Relaxed structures: KNaAg2C4N4

Hydrostatic pressure was applied to KNaAg2C4N4. The atoms and the lattice relaxed at each pressure.

KNaAg2C4N4 (P2/m), relaxed in AM05 (VASP):
{"group": "P2/m", "cell": {"a": 7.082, "b": 4.058, "c": 9.332, "beta": 102.56}, "sites": [["Ag", "1b", 0, 0.5, 0], ["Ag", "1d", 0.5, 0, 0], ["C", "2m", 0.4337, 0, 0.7795], ["C", "2n", 0.0979, 0.5, 0.2185], ["K", "1c", 0, 0, 0.5], ["N", "2m", 0.3972, 0, 0.6507], ["N", "2n", 0.1568, 0.5, 0.3461], ["Na", "1h", 0.5, 0.5, 0.5]]}

KNaAg2C4N4 (P2/m), relaxed in HSE06 (our DFT code):
{"group": "P2/m", "cell": {"a": 7.08, "b": 4.063, "c": 9.283, "beta": 101.16}, "sites": [["Ag", "1b", 0, 0.5, 0], ["Ag", "1d", 0.5, 0, 0], ["C", "2m", 0.429, 0, 0.7757], ["C", "2n", 0.1037, 0.5, 0.2213], ["K", "1c", 0, 0, 0.5], ["N", "2m", 0.3922, 0, 0.6486], ["N", "2n", 0.1637, 0.5, 0.3464], ["Na", "1h", 0.5, 0.5, 0.5]]}

KNaAg2C4N4 (P2/m), relaxed in PBE0 (our DFT code):
{"group": "P2/m", "cell": {"a": 7.074, "b": 4.061, "c": 9.272, "beta": 100.91}, "sites": [["Ag", "1b", 0, 0.5, 0], ["Ag", "1d", 0.5, 0, 0], ["C", "2m", 0.4283, 0, 0.7757], ["C", "2n", 0.1044, 0.5, 0.2212], ["K", "1c", 0, 0, 0.5], ["N", "2m", 0.3913, 0, 0.6485], ["N", "2n", 0.1645, 0.5, 0.3462], ["Na", "1h", 0.5, 0.5, 0.5]]}

KNaAg2C4N4 (P2/m), at 2 GPa, relaxed in PBEsol (our DFT code):
{"group": "P2/m", "cell": {"a": 6.47, "b": 3.598, "c": 8.697, "beta": 92.29}, "sites": [["Ag", "1a", 0, 0, 0], ["Ag", "1e", 0.5, 0.5, 0], ["C", "2m", 0.1391, 0, 0.7978], ["C", "2n", 0.3869, 0.5, 0.2115], ["K", "1f", 0, 0.5, 0.5], ["N", "2m", 0.2123, 0, 0.6772], ["N", "2n", 0.3416, 0.5, 0.3402], ["Na", "1g", 0.5, 0, 0.5]]}

KNaAg2C4N4 (P2/m), at 2 GPa, relaxed in AM05 (VASP):
{"group": "P2/m", "cell": {"a": 6.578, "b": 3.711, "c": 8.827, "beta": 90.33}, "sites": [["Ag", "1b", 0, 0.5, 0], ["Ag", "1d", 0.5, 0, 0], ["C", "2m", 0.3979, 0, 0.786], ["C", "2n", 0.1298, 0.5, 0.2057], ["K", "1c", 0, 0, 0.5], ["N", "2m", 0.3532, 0, 0.6573], ["N", "2n", 0.201, 0.5, 0.3276], ["Na", "1h", 0.5, 0.5, 0.5]]}

KNaAg2C4N4 (P2/m), at 2 GPa, relaxed in r2SCAN (our DFT code):
{"group": "P2/m", "cell": {"a": 6.637, "b": 3.618, "c": 8.543, "beta": 94.3}, "sites": [["Ag", "1a", 0, 0, 0], ["Ag", "1e", 0.5, 0.5, 0], ["C", "2m", 0.1468, 0, 0.799], ["C", "2n", 0.3786, 0.5, 0.2117], ["K", "1f", 0, 0.5, 0.5], ["N", "2m", 0.2243, 0, 0.6815], ["N", "2n", 0.3324, 0.5, 0.3402], ["Na", "1g", 0.5, 0, 0.5]]}

KNaAg2C4N4 (P2/m), at 2 GPa, relaxed in HSE06 (our DFT code):
{"group": "P2/m", "cell": {"a": 6.723, "b": 3.783, "c": 8.598, "beta": 92.6}, "sites": [["Ag", "1a", 0, 0, 0], ["Ag", "1e", 0.5, 0.5, 0], ["C", "2m", 0.1397, 0, 0.7939], ["C", "2n", 0.3878, 0.5, 0.2165], ["K", "1f", 0, 0.5, 0.5], ["N", "2m", 0.214, 0, 0.6751], ["N", "2n", 0.3413, 0.5, 0.3444], ["Na", "1g", 0.5, 0, 0.5]]}

KNaAg2C4N4 (P2/m), at 2 GPa, relaxed in PBE0 (our DFT code):
{"group": "P2/m", "cell": {"a": 6.718, "b": 3.775, "c": 8.585, "beta": 92.86}, "sites": [["Ag", "1a", 0, 0, 0], ["Ag", "1e", 0.5, 0.5, 0], ["C", "2m", 0.1405, 0, 0.7943], ["C", "2n", 0.3868, 0.5, 0.2162], ["K", "1f", 0, 0.5, 0.5], ["N", "2m", 0.2151, 0, 0.6757], ["N", "2n", 0.3402, 0.5, 0.3441], ["Na", "1g", 0.5, 0, 0.5]]}

KNaAg2C4N4 (P2/m), at 2 GPa, relaxed in LDA (CP2K):
{"group": "P2/m", "cell": {"a": 6.226, "b": 3.408, "c": 8.699, "beta": 92.58}, "sites": [["Ag", "1a", 0, 0, 0], ["Ag", "1e", 0.5, 0.5, 0], ["C", "2m", 0.1407, 0, 0.7979], ["C", "2n", 0.3825, 0.5, 0.2102], ["K", "1f", 0, 0.5, 0.5], ["N", "2m", 0.216, 0, 0.6775], ["N", "2n", 0.3395, 0.5, 0.3394], ["Na", "1g", 0.5, 0, 0.5]]}

KNaAg2C4N4 (P2/m), at 4 GPa, relaxed in PBEsol (our DFT code):
{"group": "P2/m", "cell": {"a": 6.338, "b": 3.428, "c": 8.563, "beta": 94.97}, "sites": [["Ag", "1a", 0, 0, 0], ["Ag", "1e", 0.5, 0.5, 0], ["C", "2m", 0.1496, 0, 0.8028], ["C", "2n", 0.3727, 0.5, 0.2064], ["K", "1f", 0, 0.5, 0.5], ["N", "2m", 0.2263, 0, 0.6837], ["N", "2n", 0.3273, 0.5, 0.3357], ["Na", "1g", 0.5, 0, 0.5]]}

KNaAg2C4N4 (P2/m), at 4 GPa, relaxed in AM05 (VASP):
{"group": "P2/m", "cell": {"a": 6.416, "b": 3.513, "c": 8.607, "beta": 94.02}, "sites": [["Ag", "1a", 0, 0, 0], ["Ag", "1e", 0.5, 0.5, 0], ["C", "2m", 0.1451, 0, 0.8016], ["C", "2n", 0.3789, 0.5, 0.2078], ["K", "1f", 0, 0.5, 0.5], ["N", "2m", 0.2209, 0, 0.6818], ["N", "2n", 0.3326, 0.5, 0.3371], ["Na", "1g", 0.5, 0, 0.5]]}

KNaAg2C4N4 (P2/m), at 4 GPa, relaxed in r2SCAN (our DFT code):
{"group": "P2/m", "cell": {"a": 6.532, "b": 3.462, "c": 8.426, "beta": 96.24}, "sites": [["Ag", "1a", 0, 0, 0], ["Ag", "1e", 0.5, 0.5, 0], ["C", "2m", 0.1546, 0, 0.8028], ["C", "2n", 0.3673, 0.5, 0.2075], ["K", "1f", 0, 0.5, 0.5], ["N", "2m", 0.2352, 0, 0.6866], ["N", "2n", 0.3211, 0.5, 0.3367], ["Na", "1g", 0.5, 0, 0.5]]}

KNaAg2C4N4 (P2/m), at 4 GPa, relaxed in HSE06 (our DFT code):
{"group": "P2/m", "cell": {"a": 6.603, "b": 3.596, "c": 8.404, "beta": 95.92}, "sites": [["Ag", "1a", 0, 0, 0], ["Ag", "1e", 0.5, 0.5, 0], ["C", "2m", 0.151, 0, 0.7999], ["C", "2n", 0.373, 0.5, 0.2111], ["K", "1f", 0, 0.5, 0.5], ["N", "2m", 0.2301, 0, 0.6833], ["N", "2n", 0.3251, 0.5, 0.3396], ["Na", "1g", 0.5, 0, 0.5]]}

KNaAg2C4N4 (P2/m), at 4 GPa, relaxed in PBE0 (our DFT code):
{"group": "P2/m", "cell": {"a": 6.601, "b": 3.588, "c": 8.395, "beta": 96.09}, "sites": [["Ag", "1a", 0, 0, 0], ["Ag", "1e", 0.5, 0.5, 0], ["C", "2m", 0.1517, 0, 0.8002], ["C", "2n", 0.3721, 0.5, 0.2108], ["K", "1f", 0, 0.5, 0.5], ["N", "2m", 0.231, 0, 0.6838], ["N", "2n", 0.3241, 0.5, 0.3393], ["Na", "1g", 0.5, 0, 0.5]]}

KNaAg2C4N4 (P2/m), at 4 GPa, relaxed in LDA (CP2K):
{"group": "P2/m", "cell": {"a": 6.123, "b": 3.295, "c": 8.587, "beta": 94.71}, "sites": [["Ag", "1a", 0, 0, 0], ["Ag", "1e", 0.5, 0.5, 0], ["C", "2m", 0.1493, 0, 0.8016], ["C", "2n", 0.3703, 0.5, 0.2062], ["K", "1f", 0, 0.5, 0.5], ["N", "2m", 0.2269, 0, 0.682], ["N", "2n", 0.3281, 0.5, 0.3362], ["Na", "1g", 0.5, 0, 0.5]]}

KNaAg2C4N4 (P2/m), at 6 GPa, relaxed in PBEsol (our DFT code):
{"group": "P2/m", "cell": {"a": 6.215, "b": 3.318, "c": 8.516, "beta": 96.2}, "sites": [["Ag", "1a", 0, 0, 0], ["Ag", "1e", 0.5, 0.5, 0], ["C", "2m", 0.1551, 0, 0.8053], ["C", "2n", 0.3634, 0.5, 0.2029], ["K", "1f", 0, 0.5, 0.5], ["N", "2m", 0.2331, 0, 0.6866], ["N", "2n", 0.3198, 0.5, 0.3327], ["Na", "1g", 0.5, 0, 0.5]]}

KNaAg2C4N4 (P2/m), at 6 GPa, relaxed in AM05 (VASP):
{"group": "P2/m", "cell": {"a": 6.293, "b": 3.375, "c": 8.536, "beta": 95.62}, "sites": [["Ag", "1a", 0, 0, 0], ["Ag", "1e", 0.5, 0.5, 0], ["C", "2m", 0.152, 0, 0.8049], ["C", "2n", 0.3683, 0.5, 0.2038], ["K", "1f", 0, 0.5, 0.5], ["N", "2m", 0.23, 0, 0.6859], ["N", "2n", 0.3229, 0.5, 0.3335], ["Na", "1g", 0.5, 0, 0.5]]}

KNaAg2C4N4 (P2/m), at 6 GPa, relaxed in r2SCAN (our DFT code):
{"group": "P2/m", "cell": {"a": 6.436, "b": 3.353, "c": 8.37, "beta": 97.19}, "sites": [["Ag", "1a", 0, 0, 0], ["Ag", "1e", 0.5, 0.5, 0], ["C", "2m", 0.1588, 0, 0.8046], ["C", "2n", 0.3602, 0.5, 0.2047], ["K", "1f", 0, 0.5, 0.5], ["N", "2m", 0.2415, 0, 0.6891], ["N", "2n", 0.3147, 0.5, 0.3345], ["Na", "1g", 0.5, 0, 0.5]]}

KNaAg2C4N4 (P2/m), at 6 GPa, relaxed in HSE06 (our DFT code):
{"group": "P2/m", "cell": {"a": 6.507, "b": 3.458, "c": 8.327, "beta": 97.24}, "sites": [["Ag", "1a", 0, 0, 0], ["Ag", "1e", 0.5, 0.5, 0], ["C", "2m", 0.1568, 0, 0.8027], ["C", "2n", 0.3645, 0.5, 0.2077], ["K", "1f", 0, 0.5, 0.5], ["N", "2m", 0.2385, 0, 0.6872], ["N", "2n", 0.3166, 0.5, 0.3367], ["Na", "1g", 0.5, 0, 0.5]]}

KNaAg2C4N4 (P2/m), at 6 GPa, relaxed in PBE0 (our DFT code):
{"group": "P2/m", "cell": {"a": 6.508, "b": 3.451, "c": 8.319, "beta": 97.37}, "sites": [["Ag", "1a", 0, 0, 0], ["Ag", "1e", 0.5, 0.5, 0], ["C", "2m", 0.1572, 0, 0.8029], ["C", "2n", 0.3639, 0.5, 0.2075], ["K", "1f", 0, 0.5, 0.5], ["N", "2m", 0.2392, 0, 0.6876], ["N", "2n", 0.3157, 0.5, 0.3364], ["Na", "1g", 0.5, 0, 0.5]]}

KNaAg2C4N4 (P2/m), at 6 GPa, relaxed in LDA (CP2K):
{"group": "P2/m", "cell": {"a": 6.029, "b": 3.217, "c": 8.533, "beta": 95.83}, "sites": [["Ag", "1a", 0, 0, 0], ["Ag", "1e", 0.5, 0.5, 0], ["C", "2m", 0.1543, 0, 0.8035], ["C", "2n", 0.362, 0.5, 0.2033], ["K", "1f", 0, 0.5, 0.5], ["N", "2m", 0.233, 0, 0.6843], ["N", "2n", 0.322, 0.5, 0.3341], ["Na", "1g", 0.5, 0, 0.5]]}

KNaAg2C4N4 (P2/m), at 8 GPa, relaxed in PBEsol (our DFT code):
{"group": "P2/m", "cell": {"a": 6.113, "b": 3.232, "c": 8.496, "beta": 96.86}, "sites": [["Ag", "1a", 0, 0, 0], ["Ag", "1e", 0.5, 0.5, 0], ["C", "2m", 0.1581, 0, 0.8064], ["C", "2n", 0.3581, 0.5, 0.2008], ["K", "1f", 0, 0.5, 0.5], ["N", "2m", 0.2373, 0, 0.688], ["N", "2n", 0.3151, 0.5, 0.3309], ["Na", "1g", 0.5, 0, 0.5]]}

KNaAg2C4N4 (P2/m), at 8 GPa, relaxed in AM05 (VASP):
{"group": "P2/m", "cell": {"a": 6.177, "b": 3.278, "c": 8.507, "beta": 96.52}, "sites": [["Ag", "1a", 0, 0, 0], ["Ag", "1e", 0.5, 0.5, 0], ["C", "2m", 0.1562, 0, 0.8067], ["C", "2n", 0.3611, 0.5, 0.201], ["K", "1f", 0, 0.5, 0.5], ["N", "2m", 0.2355, 0, 0.6881], ["N", "2n", 0.3173, 0.5, 0.3312], ["Na", "1g", 0.5, 0, 0.5]]}

KNaAg2C4N4 (P2/m), at 8 GPa, relaxed in r2SCAN (our DFT code):
{"group": "P2/m", "cell": {"a": 6.346, "b": 3.272, "c": 8.339, "beta": 97.79}, "sites": [["Ag", "1a", 0, 0, 0], ["Ag", "1e", 0.5, 0.5, 0], ["C", "2m", 0.1617, 0, 0.8056], ["C", "2n", 0.3547, 0.5, 0.2025], ["K", "1f", 0, 0.5, 0.5], ["N", "2m", 0.2457, 0, 0.6904], ["N", "2n", 0.3105, 0.5, 0.3329], ["Na", "1g", 0.5, 0, 0.5]]}

KNaAg2C4N4 (P2/m), at 8 GPa, relaxed in HSE06 (our DFT code):
{"group": "P2/m", "cell": {"a": 6.415, "b": 3.352, "c": 8.293, "beta": 97.9}, "sites": [["Ag", "1a", 0, 0, 0], ["Ag", "1e", 0.5, 0.5, 0], ["C", "2m", 0.1602, 0, 0.8042], ["C", "2n", 0.3584, 0.5, 0.2052], ["K", "1f", 0, 0.5, 0.5], ["N", "2m", 0.2436, 0, 0.6893], ["N", "2n", 0.3115, 0.5, 0.3347], ["Na", "1g", 0.5, 0, 0.5]]}

KNaAg2C4N4 (P2/m), at 8 GPa, relaxed in PBE0 (our DFT code):
{"group": "P2/m", "cell": {"a": 6.416, "b": 3.346, "c": 8.287, "beta": 98.0}, "sites": [["Ag", "1a", 0, 0, 0], ["Ag", "1e", 0.5, 0.5, 0], ["C", "2m", 0.1605, 0, 0.8043], ["C", "2n", 0.358, 0.5, 0.205], ["K", "1f", 0, 0.5, 0.5], ["N", "2m", 0.2442, 0, 0.6896], ["N", "2n", 0.3108, 0.5, 0.3346], ["Na", "1g", 0.5, 0, 0.5]]}

KNaAg2C4N4 (P2/m), at 8 GPa, relaxed in LDA (CP2K):
{"group": "P2/m", "cell": {"a": 5.948, "b": 3.155, "c": 8.498, "beta": 96.59}, "sites": [["Ag", "1a", 0, 0, 0], ["Ag", "1e", 0.5, 0.5, 0], ["C", "2m", 0.1576, 0, 0.8048], ["C", "2n", 0.3561, 0.5, 0.2011], ["K", "1f", 0, 0.5, 0.5], ["N", "2m", 0.2373, 0, 0.6857], ["N", "2n", 0.3175, 0.5, 0.3325], ["Na", "1g", 0.5, 0, 0.5]]}
